Relaxed structures: Pd3Au8

Films of Pd3Au8 were cut with (001) or (100) faces. Each has the bulk's composition, and bare surfaces. Indices refer to the conventional cell of the ordered crystal (C2/m). On the cubic axes of the simpler crystal in which Pd and Au aren't told apart, (001) is of the type {210} and (100) is of the type {510}. The in-plane lattice was held at the bulk's, and all atoms relaxed.

The (001) surface of Pd3Au8 (C2/m), 9.9 Å film, relaxed in r2SCAN:
11
Lattice="4.0853 0 0 -2.0426 4.5112 0 0 0 22.0148" pbc="T T F"
Au 2.043 2.69 6.579
Pd 0 0.973 7.375
Au 0 3.727 8.145
Au 2.043 1.856 9.227
Au 0 0.042 10.087
Pd 0 2.789 11.007
Au 2.043 1.026 11.928
Au 2.043 3.722 12.788
Au 0 1.852 13.87
Pd 2.043 0.094 14.64
Au 2.043 2.888 15.436

The (001) surface of Pd3Au8 (C2/m), 9.9 Å film, relaxed in PBEsol:
11
Lattice="4.0427 0 0 -2.0213 4.4683 0 0 0 22.0148" pbc="T T F"
Au 2.021 2.687 6.621
Pd 0 0.971 7.407
Au 0 3.689 8.195
Au 2.021 1.844 9.239
Au 0 0.05 10.095
Pd 0 2.763 11.007
Au 2.021 1.007 11.919
Au 2.021 3.681 12.776
Au 0 1.836 13.82
Pd 2.021 0.087 14.608
Au 2.021 2.838 15.394

The (100) surface of Pd3Au8 (C2/m), 8.6 Å film, relaxed in r2SCAN:
22
Lattice="4.0853 0 0 0 10.3711 0 0 0 21.2067" pbc="T T F"
Au 0 8.696 6.684
Au 2.043 6.741 6.958
Au 0 4.782 7.274
Pd 2.043 2.859 7.66
Au 0 0.859 7.869
Pd 2.043 9.222 8.435
Au 0 7.104 8.954
Pd 2.043 5.134 9.287
Au 0 3.182 9.573
Au 2.043 1.217 9.912
Au 0 9.577 10.338
Au 2.043 7.53 10.869
Au 0 5.519 11.294
Au 2.043 3.554 11.633
Pd 0 1.602 11.919
Au 2.043 10.003 12.253
Pd 0 7.885 12.772
Au 2.043 5.877 13.338
Pd 0 3.877 13.547
Au 2.043 1.954 13.933
Au 0 10.366 14.249
Au 2.043 8.411 14.523

The (100) surface of Pd3Au8 (C2/m), 8.6 Å film, relaxed in PBEsol:
22
Lattice="4.0427 0 0 0 10.2795 0 0 0 21.2067" pbc="T T F"
Au 0 8.623 6.703
Au 2.021 6.687 6.985
Au 0 4.74 7.307
Pd 2.021 2.831 7.695
Au 0 0.846 7.908
Pd 2.021 9.134 8.451
Au 0 7.049 8.955
Pd 2.021 5.092 9.291
Au 0 3.154 9.59
Au 2.021 1.198 9.927
Au 0 9.489 10.346
Au 2.021 7.467 10.861
Au 0 5.478 11.28
Au 2.021 3.523 11.617
Pd 0 1.584 11.915
Au 2.021 9.907 12.252
Pd 0 7.822 12.756
Au 2.021 5.83 13.299
Pd 0 3.845 13.512
Au 2.021 1.936 13.899
Au 0 10.269 14.221
Au 2.021 8.333 14.504
